Cubic K2WAgBr6 from first principles

This crystal was derived from K2MoAgBr6 (Fm-3m) by replacing Mo by W.

How was it computed?
Structure relaxed by PBEsol in the program VASP. Relaxed separately: the machine-learned potential PET-OMat-S.

Computing times, on virtual CPUs of a shared server
Method | k-points | One run
PBEsol (VASP) | 6×6×6 | 1.8 min on 2 CPUs
PET-OMat-S | n/a | under 1 s on 1 CPU
One run is the wall time to compute the 10-atom cell from scratch, at fixed geometry with those k-points, plus any analysis of its bands, orbitals and charges, which differs between methods.

A machine-learned potential finds that this structure, once disturbed, distorts and gains at least 30 meV per atom. The density of states is a broadened average over interpolated bands, and can be 20% or more from the value at the Fermi level itself. The formation energy's elemental references include the Br2 molecule.

What does the calculation predict?
Property | PBEsol | PET-OMat-S
Formation energy (eV/atom) | −0.848 | −0.958
Volume per atom (Å³) | 29.52 | 32.25
Bulk modulus (GPa) | n/a | 24
Density of states at E_F (states/eV per atom) | 1.17 | n/a

It has no band gap in PBEsol, and the states at the Fermi level are mainly W d.

What is known of its stability?
At 0 K, PET-OMat-S finds it unstable, with imaginary vibration at the zone centre (down to 46i cm⁻¹).

Where are the atoms?
The crystal is cubic (Fm-3m). Its primitive cell in fractional coordinates:
a, b, c = 7.474, 7.474, 7.474 Å; α, β, γ = 60°, 60°, 60°
K 0.75 0.75 0.75
K 0.25 0.25 0.25
Br 0.7595 0.2405 0.2405
Br 0.2405 0.2405 0.7595
Br 0.2405 0.7595 0.7595
Br 0.2405 0.7595 0.2405
Br 0.7595 0.2405 0.7595
Br 0.7595 0.7595 0.2405
W 0 0 0
Ag 0.5 0.5 0.5